Trigonal Bi6TeO12 from first principles

The starting structure is a calculated one from the Open Quantum Materials Database.

How was it computed?
r2SCAN: meta-GGA DFT (VASP), gave the structure
HSE06: hybrid DFT (VASP), at the r2SCAN geometry
PBEsol: plane-wave DFT (VASP), relaxed for itself
SevenNet-l3i5: machine-learned potential, relaxed for itself

Computing times, on virtual CPUs of a shared Intel Xeon server
Method | k-points | One run
r2SCAN (VASP) | 3×3×3 | 6.4 min on 1 CPU
PBEsol (VASP) | 3×3×3 | 3.7 min on 1 CPU
MS2 (VASP) | 3×3×3 | 4.9 min on 2 CPUs
HSE06 (VASP) | 2×2×2 | 2.6 min on 12 CPUs
DD-RSH-CAM (VASP) | 2×2×2 | 2.6 min on 12 CPUs
SevenNet-l3i5 | n/a | 1.3 s on 1 CPU
One run is the wall time to compute the 19-atom cell from scratch, at fixed geometry with those k-points, plus any analysis of its bands, orbitals and charges, which differs between methods. One run of DD-RSH-CAM (VASP) leaves out the run for its permittivity.

Spin-orbit coupling is left out of the properties listed below, though the crystal holds Bi and Te.

Where are the atoms?
The crystal is trigonal, R-3 (No. 148, hexagonal axes), with a = 10.464 Å, c = 9.354 Å. Its sites are O 18f (0.1707, 0.1297, 0.115), 18f (0.0387, 0.2020, 0.391); Te 3a (0, 0, 0); Bi 18f (0.2874, 0.4284, 0.010). Bi has 7 O at 2.18 to 2.90 Å; Te has 6 O at 1.94 Å.

What is known of its stability?
At 0 K, PBEsol finds no imaginary vibration at the zone centre.

What does the calculation predict?
Property | r2SCAN | HSE06 | PBEsol | SevenNet-l3i5
Band gap (eV) | 2.82 | 3.51 | 2.06 | n/a
Formation energy (eV/atom) | −1.322 | n/a | −1.295 | −1.213
Volume per atom (Å³) | 15.56 | n/a | 15.24 | 15.78
Mean static permittivity | n/a | n/a | 32.4 | n/a
Bulk modulus (GPa) | 79 | n/a | 103 | 84
Harmonic-mean electron mass (m_e) | 0.968 | n/a | 0.983 | n/a
Harmonic-mean hole mass (m_e) | 1.31 | n/a | 1.34 | n/a

In r2SCAN the gap is indirect; the valence edge is mainly O p; the conduction edge is mainly Bi p and O p. HLE16 in the program VASP disagrees on the harmonic-mean electron mass, giving 1.562 m_e.